Relaxed structures: CrCo5

Films of CrCo5 with (010) faces were cut to different thicknesses. Each has the bulk's composition, and bare surfaces. Indices refer to the conventional cell of the ordered crystal (Amm2). On the hexagonal axes of the simpler crystal in which Cr and Co aren't told apart, (010) is of the type {11-20}. The in-plane lattice was held at the bulk's, and all atoms relaxed.

The (010) surface of CrCo5 (Amm2), 3.7 Å film, spin-polarized, relaxed in PBEsol (doubtful):
18
Lattice="12.7717 0 0 0 3.9274 0 0 0 15.4591" pbc="T T F"
Co 2.145 0 6.548
Co 12.003 1.964 6.547
Co 10.678 0 6.568
Co 3.475 1.964 6.577
Co 7.753 1.964 6.589
Cr 6.411 0 6.662
Cr 0.033 0 7.73
Co 4.252 0 7.73
Co 8.569 0 7.73
Co 1.376 1.964 7.73
Co 5.63 1.964 7.73
Co 9.913 1.964 7.73
Cr 6.411 0 8.797
Co 2.145 0 8.911
Co 10.678 0 8.891
Co 3.475 1.964 8.882
Co 7.753 1.964 8.87
Co 12.003 1.964 8.912

The (010) surface of CrCo5 (Amm2), 4.9 Å film, spin-polarized, relaxed in PBEsol:
24
Lattice="12.7717 0 0 0 3.9274 0 0 0 16.6887" pbc="T T F"
Co 2.027 0 6.597
Co 10.74 0 6.596
Co 3.376 1.964 6.59
Co 7.855 1.964 6.587
Co 12.068 1.964 6.61
Cr 6.411 0 6.677
Co 5.614 1.964 7.502
Co 4.169 0 7.606
Co 8.604 0 7.649
Co 9.996 1.964 7.7
Co 1.353 1.964 7.774
Cr -0.001 0 7.878
Cr 6.385 0 8.811
Co 7.739 1.964 8.914
Co 2.218 0 9.039
Co 3.611 1.964 8.989
Co 10.555 0 9.083
Co 11.999 1.964 9.186
Cr 0.025 0 10.012
Co 4.354 0 10.092
Co 8.413 0 10.092
Co 1.469 1.964 10.101
Co 5.682 1.964 10.079
Co 9.762 1.964 10.099

The (010) surface of CrCo5 (Amm2), 6.1 Å film, spin-polarized, relaxed in PBEsol (doubtful):
30
Lattice="12.7717 0 0 0 3.9274 0 0 0 17.9183" pbc="T T F"
Co 12.053 1.964 6.537
Co 2.112 0 6.551
Co 10.687 0 6.567
Co 3.478 1.964 6.584
Co 7.773 1.964 6.604
Cr 6.346 0 6.667
Cr 0.019 0 7.738
Co 4.223 0 7.685
Co 8.54 0 7.682
Co 1.382 1.964 7.722
Co 5.636 1.964 7.673
Co 9.939 1.964 7.668
Co 2.132 0 8.959
Cr 6.413 0 8.959
Co 10.599 0 8.959
Co 3.553 1.964 8.959
Co 7.826 1.964 8.959
Co 12.013 1.964 8.959
Cr 0.019 0 10.18
Co 4.223 0 10.233
Co 8.54 0 10.237
Co 1.382 1.964 10.196
Co 5.636 1.964 10.245
Co 9.939 1.964 10.25
Cr 6.346 0 11.252
Co 3.478 1.964 11.335
Co 7.773 1.964 11.314
Co 2.112 0 11.367
Co 10.687 0 11.351
Co 12.053 1.964 11.382

The (010) surface of CrCo5 (Amm2), 7.4 Å film, spin-polarized, relaxed in PBEsol (doubtful):
36
Lattice="12.7717 0 0 0 3.9274 0 0 0 19.1479" pbc="T T F"
Cr 6.24 0 6.418
Co 10.681 0 6.541
Co 2.177 0 6.576
Co 3.551 1.964 6.601
Co 7.755 1.964 6.625
Co 12.045 1.964 6.553
Co 9.918 1.964 7.636
Cr 0.02 0 7.734
Co 8.5 0 7.657
Co 1.412 1.964 7.713
Co 5.647 1.964 7.73
Co 4.236 0 7.767
Co 10.611 0 8.912
Co 2.129 0 8.988
Cr 6.403 0 8.959
Co 3.539 1.964 8.998
Co 7.797 1.964 8.964
Co 12.043 1.964 8.963
Cr 0.017 0 10.189
Co 4.225 0 10.236
Co 8.515 0 10.16
Co 1.411 1.964 10.184
Co 5.657 1.964 10.185
Co 9.925 1.964 10.15
Cr 6.406 0 11.414
Co 10.622 0 11.381
Co 7.798 1.964 11.435
Co 12.033 1.964 11.418
Co 2.114 0 11.491
Co 3.532 1.964 11.512
Co 1.369 1.964 12.523
Co 9.937 1.964 12.547
Co 4.295 0 12.607
Co 8.562 0 12.572
Co 5.659 1.964 12.595
Cr 12.626 0 12.73
